Relaxed structures: Sr3Ir4Ga4

In Sr3Ir4Ga4, one Ga atom in 12 was replaced by Si, Ge or Sn. All runs used one cell of 33 atoms, in which the atoms and the lattice relaxed.

Sr3Ir4Ga4 (I-42m), relaxed in r2SCAN:
{"group": "I-42m", "cell": {"a": 7.75, "c": 7.752}, "sites": [["Ga", "8i", 0.1917, 0.1917, 0.8083], ["Ir", "8i", 0.1277, 0.1277, 0.1278], ["Sr", "2b", 0, 0, 0.5], ["Sr", "4c", 0, 0.5, 0]]}

Sr3Ir4Ga4 (I-42m), relaxed in PBEsol:
{"group": "I-42m", "cell": {"a": 7.713, "c": 7.715}, "sites": [["Ga", "8i", 0.1928, 0.1928, 0.8072], ["Ir", "8i", 0.1267, 0.1267, 0.1267], ["Sr", "2b", 0, 0, 0.5], ["Sr", "4c", 0, 0.5, 0]]}

Sr3Ir4Ga4 (I-42m), relaxed in HSE06:
{"group": "I-42m", "cell": {"a": 7.752, "c": 7.754}, "sites": [["Ga", "8i", 0.1922, 0.1922, 0.8078], ["Ir", "8i", 0.127, 0.127, 0.127], ["Sr", "2b", 0, 0, 0.5], ["Sr", "4c", 0, 0.5, 0]]}

Si substituting for Ga in Sr3Ir4Ga4 (I-42m), 1 in 12, relaxed in r2SCAN:
33
Lattice="-0.0365 0.0348 -7.7343 0.0365 7.7343 -0.0348 11.6396 3.9044 3.9044" pbc="T T T"
Ir 0.977 6.812 -6.744
Ga 1.436 1.54 -6.229
Ga 5.347 2.416 -5.353
Ga 2.379 5.398 -5.358
Ir 4.862 4.891 -4.876
Ir 2.874 2.92 -4.85
Sr 0.016 3.89 -3.879
Sr 3.889 7.767 -3.899
Sr 7.767 7.767 -3.896
Sr 7.723 3.919 -3.85
Sr 11.606 7.841 -3.814
Ir 4.862 2.893 -2.878
Ir 2.888 4.888 -2.881
Ir 10.548 5.001 -2.768
Ga 2.379 2.411 -2.371
Ga 5.347 5.374 -2.395
Ga 10.153 10.229 -2.364
Ga 1.494 6.284 -1.485
Ga 6.304 9.219 -1.502
Si 9.207 6.337 -1.432
Ir 0.977 1.025 -0.957
Ir 6.834 6.719 -1.05
Ir 8.813 8.708 -1.043
Sr 3.889 3.87 -0.002
Sr 7.767 3.873 -0.002
Sr 3.901 7.747 -0.022
Sr 11.606 3.955 0.072
Ir 8.813 6.726 0.938
Ir 6.807 8.722 0.953
Ga 6.304 6.267 1.449
Ga 9.261 9.239 1.47
Ga 10.153 5.405 2.46
Ir 10.657 10.66 2.891

Si substituting for Ga in Sr3Ir4Ga4 (I-42m), 1 in 12, relaxed in PBEsol:
33
Lattice="-0.0382 0.0363 -7.6953 0.0382 7.6953 -0.0363 11.5857 3.8868 3.8868" pbc="T T T"
Ir 0.964 6.786 -6.718
Ga 1.433 1.543 -6.189
Ga 5.33 2.398 -5.333
Ga 2.36 5.379 -5.339
Ir 2.868 2.913 -4.819
Ir 4.832 4.861 -4.843
Sr 0.015 3.869 -3.863
Sr 3.871 7.73 -3.881
Sr 7.731 7.731 -3.876
Sr 7.685 3.903 -3.828
Sr 11.551 7.807 -3.793
Ir 4.832 2.888 -2.87
Ir 2.882 4.856 -2.875
Ir 10.511 4.967 -2.764
Ga 2.36 2.393 -2.352
Ga 5.327 5.357 -2.374
Ga 10.097 10.176 -2.342
Ga 1.495 6.246 -1.486
Ga 6.267 9.182 -1.504
Si 9.173 6.298 -1.434
Ir 6.809 6.694 -1.037
Ir 8.765 8.66 -1.03
Ir 0.964 1.014 -0.945
Sr 3.871 3.851 -0.001
Sr 7.731 3.855 -0.001
Sr 3.883 7.71 -0.022
Sr 11.551 3.938 0.076
Ir 8.765 6.701 0.928
Ir 6.787 8.67 0.939
Ga 6.267 6.228 1.45
Ga 9.228 9.203 1.471
Ga 10.097 5.39 2.444
Ir 10.615 10.617 2.886

Si substituting for Ga in Sr3Ir4Ga4 (I-42m), 1 in 12, relaxed in HSE06:
33
Lattice="-0.0382 0.0366 -7.7339 0.0382 7.7339 -0.0366 11.6402 3.906 3.906" pbc="T T T"
Ir 0.969 6.822 -6.749
Ga 1.44 1.547 -6.223
Ga 5.352 2.413 -5.358
Ga 2.373 5.404 -5.363
Ir 4.855 4.887 -4.869
Ir 2.879 2.928 -4.842
Sr 0.011 3.882 -3.888
Sr 3.892 7.769 -3.9
Sr 7.773 7.765 -3.891
Sr 7.721 3.922 -3.849
Sr 11.605 7.846 -3.816
Ir 4.855 2.901 -2.883
Ir 2.892 4.883 -2.887
Ir 10.55 5.002 -2.768
Ga 2.373 2.407 -2.366
Ga 5.349 5.381 -2.39
Ga 10.15 10.228 -2.358
Ga 1.499 6.282 -1.488
Ga 6.3 9.224 -1.503
Si 9.209 6.336 -1.435
Ir 6.845 6.723 -1.048
Ir 8.812 8.699 -1.041
Ir 0.969 1.022 -0.949
Sr 3.892 3.87 -0.001
Sr 7.773 3.879 -0.005
Sr 3.901 7.748 -0.022
Sr 11.605 3.955 0.076
Ir 8.812 6.729 0.928
Ir 6.817 8.716 0.946
Ga 6.3 6.268 1.453
Ga 9.264 9.243 1.473
Ga 10.15 5.412 2.458
Ir 10.662 10.669 2.899

Ge substituting for Ga in Sr3Ir4Ga4 (I-42m), 1 in 12, relaxed in r2SCAN:
33
Lattice="-0.0129 0.0134 -7.747 0.0129 7.747 -0.0134 11.6338 3.8861 3.8861" pbc="T T T"
Ir 0.987 6.781 -6.758
Ga 1.483 1.504 -6.257
Ga 5.363 2.403 -5.357
Ga 2.387 5.377 -5.365
Ir 2.883 2.901 -4.86
Ir 4.865 4.877 -4.871
Sr 0.01 3.889 -3.871
Sr 7.739 3.91 -3.851
Sr 3.88 7.76 -3.892
Sr 7.751 7.779 -3.885
Sr 11.619 7.785 -3.853
Ir 4.865 2.889 -2.883
Ir 2.882 4.874 -2.887
Ir 10.62 4.91 -2.851
Ga 2.387 2.395 -2.384
Ga 5.345 5.37 -2.391
Ga 10.148 10.172 -2.385
Ga 1.483 6.271 -1.489
Ge 9.236 6.286 -1.475
Ga 6.281 9.234 -1.481
Ir 0.987 1.002 -0.979
Ir 6.792 6.737 -1.023
Ir 8.777 8.728 -1.019
Sr 3.88 3.868 0
Sr 7.751 3.875 0.018
Sr 11.619 3.907 0.024
Sr 3.885 7.742 -0.018
Ir 8.777 6.742 0.968
Ir 6.775 8.738 0.978
Ga 6.281 6.279 1.473
Ga 9.238 9.238 1.477
Ga 10.148 5.375 2.412
Ir 10.643 10.647 2.887

Ge substituting for Ga in Sr3Ir4Ga4 (I-42m), 1 in 12, relaxed in PBEsol:
33
Lattice="-0.0146 0.0148 -7.7091 0.0146 7.7091 -0.0148 11.5812 3.8691 3.8691" pbc="T T T"
Ir 0.974 6.758 -6.734
Ga 1.482 1.507 -6.217
Ga 5.346 2.385 -5.339
Ga 2.367 5.36 -5.347
Ir 2.878 2.896 -4.828
Ir 4.835 4.847 -4.839
Sr 0.01 3.871 -3.853
Sr 3.863 7.724 -3.877
Sr 7.716 7.742 -3.867
Sr 7.702 3.892 -3.832
Sr 11.567 7.752 -3.834
Ir 4.835 2.885 -2.877
Ir 2.877 4.843 -2.881
Ir 10.581 4.88 -2.844
Ga 2.367 2.376 -2.364
Ga 5.327 5.354 -2.37
Ga 10.093 10.119 -2.363
Ga 1.485 6.233 -1.491
Ge 9.201 6.249 -1.475
Ga 6.245 9.199 -1.484
Ir 0.974 0.99 -0.966
Ir 6.769 6.714 -1.01
Ir 8.728 8.68 -1.005
Sr 3.863 3.847 0
Sr 7.716 3.857 0.018
Sr 11.567 3.89 0.028
Sr 3.868 7.703 -0.021
Ir 8.728 6.719 0.957
Ir 6.755 8.687 0.963
Ga 6.245 6.239 1.475
Ga 9.207 9.204 1.48
Ga 10.093 5.361 2.395
Ir 10.603 10.606 2.882

Ge substituting for Ga in Sr3Ir4Ga4 (I-42m), 1 in 12, relaxed in HSE06:
33
Lattice="-0.0139 0.015 -7.748 0.0139 7.748 -0.015 11.6353 3.8873 3.8873" pbc="T T T"
Ir 0.98 6.791 -6.766
Ga 1.489 1.509 -6.254
Ga 5.368 2.4 -5.363
Ga 2.382 5.384 -5.372
Ir 2.889 2.909 -4.854
Ir 4.859 4.873 -4.867
Sr 0.008 3.889 -3.874
Sr 3.883 7.763 -3.896
Sr 7.755 7.781 -3.883
Sr 11.618 7.788 -3.852
Sr 7.739 3.914 -3.849
Ir 4.859 2.896 -2.89
Ir 2.886 4.87 -2.893
Ir 10.625 4.91 -2.853
Ga 2.382 2.391 -2.379
Ga 5.348 5.377 -2.386
Ga 10.144 10.171 -2.382
Ga 1.485 6.268 -1.495
Ge 9.241 6.286 -1.478
Ga 6.278 9.24 -1.482
Ir 0.98 0.997 -0.972
Ir 6.804 6.741 -1.022
Ir 8.775 8.72 -1.018
Sr 3.883 3.867 0
Sr 7.755 3.88 0.018
Sr 11.618 3.911 0.025
Sr 3.886 7.741 -0.022
Ir 8.775 6.745 0.957
Ir 6.782 8.733 0.97
Ga 6.278 6.281 1.477
Ga 9.24 9.243 1.48
Ga 10.144 5.381 2.408
Ir 10.649 10.656 2.893

Sn substituting for Ga in Sr3Ir4Ga4 (I-42m), 1 in 12, relaxed in r2SCAN:
33
Lattice="0.026 -0.0257 -7.7825 -0.026 7.7825 0.0257 11.6529 3.8651 3.8651" pbc="T T T"
Ir 1.02 6.732 -6.798
Ga 1.559 1.442 -6.315
Ga 5.397 2.375 -5.382
Ga 2.416 5.342 -5.389
Ir 2.909 2.867 -4.89
Ir 4.886 4.849 -4.879
Sr 7.79 3.896 -3.861
Sr -0.009 7.769 -3.894
Sr 3.864 7.754 -3.887
Sr 7.688 7.853 -3.895
Sr 0.032 3.952 -3.805
Ir 10.765 4.767 -2.99
Ir 4.886 2.878 -2.908
Ir 2.896 4.855 -2.902
Ga 2.416 2.367 -2.415
Ga 5.364 5.361 -2.395
Ga 10.174 10.104 -2.425
Sn 9.292 6.234 -1.523
Ga 1.482 6.257 -1.5
Ga 6.255 9.272 -1.453
Ir 1.02 0.959 -1.025
Ir 6.728 6.776 -0.981
Ir 8.739 8.796 -0.983
Sr -0.009 3.863 0.012
Sr 3.864 3.87 -0.003
Sr 3.867 7.753 -0.004
Sr 7.688 3.862 0.096
Ir 8.739 6.773 1.039
Ir 6.735 8.771 1.014
Ga 6.255 6.304 1.515
Ga 9.225 9.251 1.494
Ga 10.174 5.332 2.347
Ir 10.661 10.633 2.876

Sn substituting for Ga in Sr3Ir4Ga4 (I-42m), 1 in 12, relaxed in PBEsol:
33
Lattice="0.0266 -0.0269 -7.7433 -0.0266 7.7433 0.0269 11.596 3.8452 3.8452" pbc="T T T"
Ir 1.008 6.704 -6.772
Ga 1.56 1.44 -6.277
Ga 5.378 2.354 -5.363
Ga 2.397 5.322 -5.369
Ir 2.902 2.859 -4.858
Ir 4.855 4.817 -4.846
Sr -0.008 7.727 -3.875
Sr 3.845 7.713 -3.864
Sr 7.65 7.808 -3.872
Sr 0.03 3.932 -3.784
Sr 7.754 3.87 -3.846
Ir 10.717 4.736 -2.981
Ir 4.855 2.87 -2.9
Ir 2.891 4.821 -2.895
Ga 2.397 2.347 -2.394
Ga 5.351 5.341 -2.376
Ga 10.117 10.041 -2.405
Ga 1.484 6.216 -1.5
Sn 9.253 6.196 -1.521
Ga 6.215 9.233 -1.452
Ir 1.008 0.945 -1.013
Ir 6.702 6.752 -0.965
Ir 8.687 8.745 -0.967
Sr -0.008 3.842 0.011
Sr 3.845 3.852 -0.003
Sr 3.848 7.714 -0.002
Sr 7.65 3.844 0.091
Ir 8.687 6.749 1.028
Ir 6.709 8.721 1.005
Ga 6.215 6.264 1.517
Ga 9.185 9.214 1.498
Ga 10.117 5.311 2.325
Ir 10.619 10.585 2.869

Sn substituting for Ga in Sr3Ir4Ga4 (I-42m), 1 in 12, relaxed in HSE06:
33
Lattice="0.0265 -0.0248 -7.7824 -0.0265 7.7824 0.0248 11.6514 3.8639 3.8639" pbc="T T T"
Sr 0.014 3.837 -7.768
Ir 1.015 6.738 -6.805
Ga 1.562 1.445 -6.312
Ga 5.401 2.37 -5.387
Ga 2.412 5.348 -5.394
Ir 2.915 2.872 -4.886
Ir 4.88 4.844 -4.874
Sr 0.014 -0.01 -3.921
Sr 7.788 3.896 -3.861
Sr 3.864 7.754 -3.886
Sr 7.69 7.849 -3.892
Sr 0.03 3.952 -3.805
Ir 10.765 4.765 -2.993
Ir 4.88 2.884 -2.913
Ir 2.901 4.848 -2.909
Ga 2.412 2.364 -2.41
Ga 5.37 5.366 -2.392
Ga 10.166 10.098 -2.424
Sn 9.296 6.232 -1.526
Ga 1.483 6.252 -1.506
Ga 6.251 9.276 -1.453
Ir 1.015 0.952 -1.02
Ir 6.74 6.779 -0.979
Ir 8.735 8.783 -0.982
Sr 3.864 3.871 -0.003
Sr 3.866 7.753 -0.005
Sr 7.69 3.866 0.092
Ir 8.735 6.775 1.026
Ir 6.74 8.766 1.009
Ga 6.251 6.304 1.518
Ga 9.223 9.254 1.497
Ga 10.166 5.334 2.34
Ir 10.665 10.638 2.88
